Relaxed structures: ZnInAsSe

Films of ZnInAsSe with (11-20) faces were cut to different thicknesses. Each has the bulk's composition, and bare surfaces. Indices refer to the conventional cell of the ordered crystal (R3m). The in-plane lattice was held at the bulk's, and all atoms relaxed.

The (11-20) surface of ZnInAsSe (R3m), 4.2 Å film, relaxed in HSE06:
8
Lattice="7.2313 -0.0002 0 -2.4442 6.8596 0 0 0 15.0852" pbc="T T F"
As 0.955 4.348 6.097
Se 5.845 1.038 6.486
Zn -1.009 3.385 7.156
In 1.253 6.623 7.285
In 2.475 3.193 7.801
Zn -2.231 6.815 7.929
Se 4.623 4.468 8.599
As 2.177 0.918 8.988

The (11-20) surface of ZnInAsSe (R3m), 4.2 Å film, relaxed in PBEsol:
8
Lattice="7.1725 -0.0011 0 -2.4251 6.8061 0 0 0 15.0852" pbc="T T F"
As 0.932 4.307 6.081
Se 5.807 1.042 6.489
Zn -0.997 3.361 7.169
In 1.242 6.562 7.301
In 2.455 3.159 7.784
Zn -2.209 6.765 7.916
Se 4.595 4.445 8.596
As 2.144 0.904 9.004

The (11-20) surface of ZnInAsSe (R3m), 4.2 Å film, relaxed in r2SCAN:
8
Lattice="7.2083 -0.0007 0 -2.4369 6.8391 0 0 0 15.0852" pbc="T T F"
As 0.94 4.331 6.091
Se 5.835 1.043 6.5
Zn -1.001 3.377 7.158
In 1.246 6.596 7.294
In 2.465 3.177 7.791
Zn -2.219 6.797 7.927
Se 4.616 4.462 8.586
As 2.158 0.911 8.994

The (11-20) surface of ZnInAsSe (R3m), 8.3 Å film, relaxed in HSE06:
16
Lattice="7.2313 -0.0002 0 -2.4442 6.8596 0 0 0 19.2555" pbc="T T F"
As 1.134 4.19 6.059
Se 5.986 0.939 6.516
Zn -0.942 3.347 7.011
In 1.274 6.59 6.973
In 2.232 3.489 8.342
Zn 7.127 0.082 8.524
Se 4.74 4.394 8.614
As 2.212 0.897 8.699
Se 5.962 0.964 10.641
As 0.99 4.327 10.556
Zn 5.905 3.512 10.732
In 3.454 0.059 10.913
Zn -2.164 6.777 12.244
In 2.496 3.16 12.283
Se 4.764 4.369 12.74
As 2.357 0.76 13.197

The (11-20) surface of ZnInAsSe (R3m), 8.3 Å film, relaxed in PBEsol:
16
Lattice="7.1725 -0.0011 0 -2.4251 6.8061 0 0 0 19.2555" pbc="T T F"
As 1.115 4.147 6.048
Se 5.955 0.937 6.552
In 1.261 6.527 7.014
Zn -0.913 3.319 7.06
In 2.214 3.464 8.33
Zn 7.052 0.084 8.553
Se 4.71 4.373 8.62
As 2.172 0.886 8.728
As 0.96 4.29 10.528
Se 5.922 0.969 10.635
Zn 5.84 3.487 10.702
In 3.427 0.061 10.926
In 2.474 3.124 12.242
Zn -2.125 6.722 12.196
Se 4.743 4.34 12.703
As 2.328 0.744 13.208

The (11-20) surface of ZnInAsSe (R3m), 8.3 Å film, relaxed in r2SCAN:
16
Lattice="7.2083 -0.0007 0 -2.4369 6.8391 0 0 0 19.2555" pbc="T T F"
As 1.118 4.17 6.054
Se 5.978 0.941 6.539
Zn -0.928 3.336 7.032
In 1.265 6.566 6.976
In 2.221 3.479 8.337
Zn 7.104 0.085 8.541
Se 4.732 4.387 8.613
As 2.196 0.891 8.705
Se 5.95 0.967 10.643
As 0.977 4.31 10.551
Zn 5.886 3.505 10.715
In 3.44 0.059 10.918
Zn -2.147 6.755 12.223
In 2.484 3.147 12.279
Se 4.76 4.361 12.716
As 2.336 0.75 13.202

The (11-20) surface of ZnInAsSe (R3m), 12.5 Å film, relaxed in HSE06:
24
Lattice="7.2313 -0.0002 0 -2.4442 6.8596 0 0 0 23.4259" pbc="T T F"
As 1.171 4.147 6.046
Se 6.015 0.912 6.544
In 1.294 6.558 6.912
Zn -0.906 3.325 7.018
In 2.271 3.476 8.345
Zn 7.14 0.057 8.571
As 2.218 0.884 8.606
Se 4.776 4.371 8.635
As 1.052 4.288 10.546
In 3.488 0.028 10.745
Se 6 0.932 10.687
Zn 5.963 3.487 10.707
Zn 7.185 0.057 12.718
In 2.266 3.458 12.681
Se 4.778 4.361 12.738
As 2.275 0.858 12.88
Se 5.998 0.941 14.791
As 0.996 4.314 14.82
Zn 5.918 3.487 14.855
In 3.493 0.046 15.081
Zn -2.128 6.755 16.408
In 2.517 3.128 16.514
Se 4.793 4.341 16.882
As 2.393 0.717 17.38

The (11-20) surface of ZnInAsSe (R3m), 12.5 Å film, relaxed in PBEsol:
24
Lattice="7.1725 -0.0011 0 -2.4251 6.8061 0 0 0 23.4259" pbc="T T F"
As 1.148 4.101 6.049
Se 5.982 0.91 6.604
In 1.278 6.493 6.965
Zn -0.877 3.298 7.09
In 2.256 3.451 8.342
Zn 7.066 0.057 8.618
As 2.177 0.874 8.644
Se 4.747 4.349 8.669
As 1.031 4.248 10.533
Se 5.966 0.934 10.707
Zn 5.91 3.457 10.71
In 3.463 0.029 10.765
Zn 7.123 0.054 12.716
In 2.251 3.432 12.66
Se 4.754 4.337 12.719
As 2.243 0.845 12.893
Se 5.96 0.946 14.757
Zn 5.854 3.461 14.808
As 0.964 4.277 14.782
In 3.469 0.048 15.084
Zn -2.089 6.701 16.336
In 2.491 3.09 16.461
Se 4.769 4.313 16.822
As 2.361 0.698 17.377

The (11-20) surface of ZnInAsSe (R3m), 12.5 Å film, relaxed in r2SCAN:
24
Lattice="7.2083 -0.0007 0 -2.4369 6.8391 0 0 0 23.4259" pbc="T T F"
As 1.151 4.125 6.044
Se 6.003 0.913 6.578
In 1.282 6.532 6.921
Zn -0.892 3.312 7.048
In 2.262 3.465 8.341
Zn 7.117 0.059 8.595
As 2.2 0.878 8.617
Se 4.769 4.363 8.646
As 1.042 4.273 10.541
Se 5.992 0.935 10.699
Zn 5.949 3.478 10.706
In 3.477 0.029 10.752
Zn 7.167 0.059 12.72
In 2.259 3.449 12.674
Se 4.773 4.354 12.727
As 2.26 0.853 12.885
Se 5.987 0.943 14.78
Zn 5.899 3.479 14.831
As 0.982 4.298 14.809
In 3.481 0.045 15.085
Zn -2.111 6.732 16.378
In 2.5 3.112 16.505
Se 4.784 4.332 16.848
As 2.37 0.705 17.382

The (11-20) surface of ZnInAsSe (R3m), 16.7 Å film, relaxed in HSE06:
32
Lattice="7.2313 -0.0002 0 -2.4442 6.8596 0 0 0 27.5963" pbc="T T F"
As 1.182 4.126 6.031
Se 6.027 0.899 6.548
In 1.305 6.542 6.88
Zn -0.893 3.315 7.017
In 2.285 3.466 8.333
Zn 7.147 0.044 8.58
As 2.225 0.872 8.563
Se 4.791 4.356 8.643
As 1.077 4.273 10.538
In 3.501 0.012 10.688
Se 6.011 0.915 10.702
Zn 5.988 3.471 10.713
In 2.297 3.451 12.679
Zn 7.189 0.044 12.758
As 2.267 0.861 12.796
Se 4.803 4.35 12.758
Se 6.025 0.92 14.838
Zn 5.966 3.473 14.838
As 1.045 4.29 14.8
In 3.519 0.021 14.917
Zn 7.21 0.041 16.884
In 2.279 3.441 16.909
Se 4.789 4.345 16.894
As 2.299 0.843 17.058
Se 6.013 0.927 18.953
Zn 5.925 3.474 19.017
As 1.003 4.302 19.033
In 3.507 0.036 19.264
Zn -2.115 6.745 20.579
In 2.527 3.112 20.716
Se 4.805 4.328 21.049
As 2.404 0.697 21.565

The (11-20) surface of ZnInAsSe (R3m), 16.7 Å film, relaxed in PBEsol:
32
Lattice="7.1725 -0.0011 0 -2.4251 6.8061 0 0 0 27.5963" pbc="T T F"
As 1.157 4.079 6.051
Se 5.994 0.898 6.631
In 1.288 6.477 6.947
Zn -0.865 3.29 7.112
In 2.27 3.443 8.347
As 2.182 0.863 8.612
Zn 7.072 0.045 8.65
Se 4.762 4.335 8.702
As 1.054 4.232 10.541
In 3.475 0.013 10.718
Se 5.976 0.918 10.745
Zn 5.936 3.441 10.741
In 2.285 3.425 12.67
Zn 7.127 0.039 12.774
As 2.235 0.847 12.817
Se 4.782 4.325 12.765
Se 5.995 0.921 14.831
Zn 5.915 3.442 14.822
As 1.023 4.25 14.779
In 3.497 0.022 14.926
Zn 7.148 0.038 16.856
In 2.262 3.416 16.879
Se 4.764 4.321 16.851
As 2.267 0.828 17.055
Se 5.975 0.932 18.895
Zn 5.859 3.448 18.946
As 0.969 4.266 18.984
In 3.483 0.039 19.25
Zn -2.078 6.693 20.484
In 2.501 3.074 20.649
Se 4.781 4.301 20.966
As 2.369 0.676 21.545

The (11-20) surface of ZnInAsSe (R3m), 16.7 Å film, relaxed in r2SCAN:
32
Lattice="7.2083 -0.0007 0 -2.4369 6.8391 0 0 0 27.5963" pbc="T T F"
As 1.16 4.104 6.035
Se 6.014 0.9 6.59
In 1.291 6.515 6.894
Zn -0.881 3.303 7.057
In 2.276 3.455 8.334
Zn 7.123 0.046 8.613
As 2.205 0.866 8.578
Se 4.783 4.348 8.665
As 1.066 4.256 10.539
In 3.489 0.012 10.698
Se 6.002 0.918 10.723
Zn -1.234 3.463 10.723
In 2.292 3.441 12.675
Zn 7.171 0.045 12.767
As 2.253 0.855 12.804
Se 4.8 4.342 12.759
Se 6.019 0.923 14.837
Zn 5.953 3.464 14.83
As 1.034 4.275 14.792
In 3.51 0.022 14.921
Zn -0.016 0.043 16.873
In 2.27 3.432 16.899
Se 4.783 4.337 16.873
As 2.285 0.837 17.058
Se 6.001 0.929 18.931
Zn 5.904 3.466 18.984
As 0.987 4.286 19.018
In 3.494 0.036 19.263
Zn -2.1 6.722 20.539
In 2.509 3.096 20.703
Se 4.795 4.319 21.006
As 2.378 0.684 21.561
